Crystal record: LaYGaAl (F-43m)

The starting structure is a calculated one from the Alexandria database (agm001318291).

Method
Our DFT code relaxed the cell in r2SCAN, with our DFT code's soft PAW datasets, plane waves to 500 eV, Gaussian smearing of 0.1 eV. A copy was also relaxed with the hybrid HSE06 (our DFT code).

Computing times, on virtual CPUs of a shared AMD EPYC server
Method | k-points | One run
r2SCAN (our DFT code) | 9×9×9 | 25 s on 1 CPU
r2SCAN+D3(BJ) (our DFT code) | 9×9×9 | 19 s on 1 CPU
OFR2 (VASP) | 9×9×9 | not given
HSE06 (our DFT code) | 7×7×7 | 51 s on 2 CPUs
HSE12 (our DFT code) | 7×7×7 | 67 s on 2 CPUs
One run is the wall time to compute the 4-atom cell from scratch, at fixed geometry with those k-points, plus any analysis of its bands, orbitals and charges, which differs between methods.

The plasma energy is the unscreened one, from the bands' slopes on the Fermi surface, which was sampled on a fine grid of its own, and not on the k-mesh. It is not the plasmon's energy, which is shifted by transitions between bands. Among metals that have been measured, Drude fits to optical data mostly come within 10% of such values for simple and noble metals. They are up to about 40% lower for transition metals and their compounds, and lower still for strongly correlated ones. The resistivity is only the part that phonons cause in a perfect, ordered crystal, by the Boltzmann equation with harmonic phonons and no thermal expansion. In tests, half of 74 compounds measured 1.1 to 2 times r2SCAN's value, or 1.2 to 2.1 times PBEsol's, in part from their defects. A quarter measured more, carbides often several times as much, and a few about a third less than was computed. HSE06 tends to make a metal's bands too wide and its moments too large, so a GGA is often nearer to measurement.

Structure
data_LaYGaAl
_symmetry_space_group_name_H-M 'F-43m'
_symmetry_Int_Tables_number 216
_cell_length_a 7.38
_cell_length_b 7.38
_cell_length_c 7.38
_cell_angle_alpha 90
_cell_angle_beta 90
_cell_angle_gamma 90
loop_
_atom_site_label
_atom_site_fract_x
_atom_site_fract_y
_atom_site_fract_z
Al1 0.25 0.25 0.75
Ga1 0.25 0.25 0.25
Y1 0 0 0.5
La1 0 0 0

Properties
Method | Formation energy (eV/atom) | Volume per atom (Å³) | Resistivity from phonons at 300 K (mean over directions), in μΩ cm | Drude plasma energy (mean over directions), in eV
r2SCAN | −0.520 | 25.13 | 26.9 | 3.84
HSE06 | −0.548 | 25.11 | n/a | n/a

It has no band gap in r2SCAN. It has none in HSE06 or HSE12 either.

Stability
At 0 K, r2SCAN finds no imaginary vibration in a supercell of 32 atoms.